Relaxed structures: Ti5NbN6

The amount of C in Ti5NbN6 was varied, by putting it in place of one N atom (site 2 of 3) in cells of 48 and 12 atoms. In each cell the atoms and the lattice relaxed.

Ti5NbN6 (P-3m1), relaxed in PBE (VASP):
{"group": "P-3m1", "cell": {"a": 3.018, "c": 14.902}, "sites": [["N", "2c", 0, 0, 0.2534], ["N", "2d", "1/3", "2/3", 0.418], ["N", "2d", "1/3", "2/3", 0.9091], ["Nb", "1a", 0, 0, 0], ["Ti", "1b", 0, 0, 0.5], ["Ti", "2d", "1/3", "2/3", 0.1714], ["Ti", "2d", "1/3", "2/3", 0.664]]}

Ti5NbN6 (P-3m1), relaxed in PBEsol (Quantum ESPRESSO):
{"group": "P-3m1", "cell": {"a": 2.987, "c": 14.75}, "sites": [["N", "2c", 0, 0, 0.2536], ["N", "2d", "1/3", "2/3", 0.4181], ["N", "2d", "1/3", "2/3", 0.9088], ["Nb", "1a", 0, 0, 0], ["Ti", "1b", 0, 0, 0.5], ["Ti", "2d", "1/3", "2/3", 0.1716], ["Ti", "2d", "1/3", "2/3", 0.6639]]}

C substituting for N (site 2 of 3) in Ti5NbN6 (P-3m1), 4.17% C, relaxed in r2SCAN (VASP):
{"group": "P3m1", "cell": {"a": 6.033, "c": 14.862}, "sites": [["C", "1a", 0, 0, 0.0937], ["N", "1a", 0, 0, 0.5819], ["N", "1b", "1/3", "2/3", 0.4183], ["N", "1b", "1/3", "2/3", 0.9112], ["N", "1c", "2/3", "1/3", 0.2538], ["N", "1c", "2/3", "1/3", 0.746], ["N", "3d", 0.0023, 0.5011, 0.0899], ["N", "3d", 0.1669, 0.3337, 0.7465], ["N", "3d", 0.1675, 0.3351, 0.2541], ["N", "3d", 0.3333, 0.1666, 0.4182], ["N", "3d", 0.3346, 0.1673, 0.9076], ["N", "3d", 0.5, 0.0001, 0.582], ["Nb", "1c", "2/3", "1/3", 0.9998], ["Nb", "3d", 0.1586, 0.3172, 0.001], ["Ti", "1a", 0, 0, 0.3358], ["Ti", "1a", 0, 0, 0.8287], ["Ti", "1b", "1/3", "2/3", 0.1715], ["Ti", "1b", "1/3", "2/3", 0.6641], ["Ti", "1c", "2/3", "1/3", 0.5001], ["Ti", "3d", 0.0001, 0.5, 0.3369], ["Ti", "3d", 0.1665, 0.333, 0.4998], ["Ti", "3d", 0.3284, 0.1642, 0.17], ["Ti", "3d", 0.3329, 0.1664, 0.6643], ["Ti", "3d", 0.5, 0, 0.828]]}

C substituting for N (site 2 of 3) in Ti5NbN6 (P-3m1), 4.17% C, relaxed in PBE (VASP):
{"group": "P3m1", "cell": {"a": 6.048, "c": 14.88}, "sites": [["C", "1a", 0, 0, 0.0914], ["N", "1a", 0, 0, 0.582], ["N", "1b", "1/3", "2/3", 0.4183], ["N", "1b", "1/3", "2/3", 0.9107], ["N", "1c", "2/3", "1/3", 0.2538], ["N", "1c", "2/3", "1/3", 0.7462], ["N", "3d", 0.0013, 0.5006, 0.0897], ["N", "3d", 0.1667, 0.3335, 0.7467], ["N", "3d", 0.1673, 0.3346, 0.2538], ["N", "3d", 0.3333, 0.1667, 0.4181], ["N", "3d", 0.3341, 0.1671, 0.9087], ["N", "3d", 0.5001, 0.0001, 0.5821], ["Nb", "1c", "2/3", "1/3", 0.9996], ["Nb", "3d", 0.1615, 0.3231, 0.0009], ["Ti", "1a", 0, 0, 0.3359], ["Ti", "1a", 0, 0, 0.8291], ["Ti", "1b", "1/3", "2/3", 0.1714], ["Ti", "1b", "1/3", "2/3", 0.6642], ["Ti", "1c", "2/3", "1/3", 0.4999], ["Ti", "3d", 0.0001, 0.5001, 0.3366], ["Ti", "3d", 0.0003, 0.5002, 0.8282], ["Ti", "3d", 0.1665, 0.3329, 0.4999], ["Ti", "3d", 0.3285, 0.1642, 0.17], ["Ti", "3d", 0.3328, 0.1664, 0.6644]]}

C substituting for N (site 2 of 3) in Ti5NbN6 (P-3m1), 16.7% C, relaxed in r2SCAN (VASP):
12
Lattice="3.0279 0 0 -1.5139 2.6222 0 0 0 14.8678" pbc="T T T"
Nb 0 0 0.027
C 1.514 0.874 1.327
Ti 0 1.748 2.511
N 0 0 3.807
Ti 1.514 0.874 5.022
N 0 1.748 6.224
Ti 0 0 7.427
N 1.514 0.874 8.657
Ti 0 1.748 9.884
N 0 0 11.091
Ti 1.514 0.874 12.294
N 0 1.748 13.502

C substituting for N (site 2 of 3) in Ti5NbN6 (P-3m1), 16.7% C, relaxed in PBE (VASP):
12
Lattice="3.0346 0 0 -1.5173 2.6281 0 0 0 14.8902" pbc="T T T"
Nb 0 0 0.025
C 1.517 0.876 1.324
Ti 0 1.752 2.517
N 0 0 3.808
Ti 1.517 0.876 5.027
N 0 1.752 6.233
Ti 0 0 7.438
N 1.517 0.876 8.671
Ti 0 1.752 9.9
N 0 0 11.109
Ti 1.517 0.876 12.314
N 0 1.752 13.53

C substituting for N (site 2 of 3) in Ti5NbN6 (P-3m1), 16.7% C, relaxed in PBEsol (Quantum ESPRESSO):
12
Lattice="3.0041 0 0 -1.502 2.6016 0 0 0 14.7374" pbc="T T T"
Nb 0 0 0.018
C 1.502 0.867 1.316
Ti 0 1.734 2.502
N 0 0 3.769
Ti 1.502 0.867 4.978
N 0 1.734 6.171
Ti 0 0 7.363
N 1.502 0.867 8.581
Ti 0 1.734 9.796
N 0 0 10.992
Ti 1.502 0.867 12.185
N 0 1.734 13.386
